WRu2Al (P4/mmm)

WRu2Al was derived from TaRu2Al (P4/mmm; itself made from TaRu by substitution) by replacing Ta by W.

Method
PBE: plane-wave DFT (ABINIT), gave the structure
SevenNet-l3i5: machine-learned potential, relaxed for itself

Computing times, on virtual CPUs of a shared server
Method | k-points | One run
PBE (ABINIT) | 12×12×6 | 2.5 min on 6 CPUs
r2SCAN (VASP) | 12×12×6 | not given
SevenNet-l3i5 | n/a | under 1 s on 1 CPU
One run is the wall time to compute the 4-atom cell from scratch, at fixed geometry with those k-points, plus any analysis of its bands, orbitals and charges, which differs between methods.

The density of states is a broadened average over interpolated bands, and can be 20% or more from the value at the Fermi level itself. The Fermi velocity is from interpolated bands, which at times puts it 10 to 20% too low.

Structure
The crystal is tetragonal (P4/mmm). Its primitive cell in POSCAR format:
WRu2Al
1.0
3.0022 0 0
0 0 -3.0022
0 6.3186 0
Al Ru W
1 2 1
Direct
0.5 0.5 0
0 0 0.7611
0 0 0.2389
0.5 0.5 0.5

Properties
Volume per atom (Å³): PBE gives 14.24, SevenNet-l3i5 gives 14.44
Bulk modulus (GPa): SevenNet-l3i5 gives 192
Density of states at E_F (states/eV per atom): PBE gives 0.58
Mean Fermi velocity (10⁵ m/s): PBE gives 4.8

It has no band gap in PBE, and the states at the Fermi level are mainly Ru d and W d.

Stability
At 0 K, SevenNet-l3i5 finds it unstable, with imaginary vibration at the zone centre (down to 93i cm⁻¹).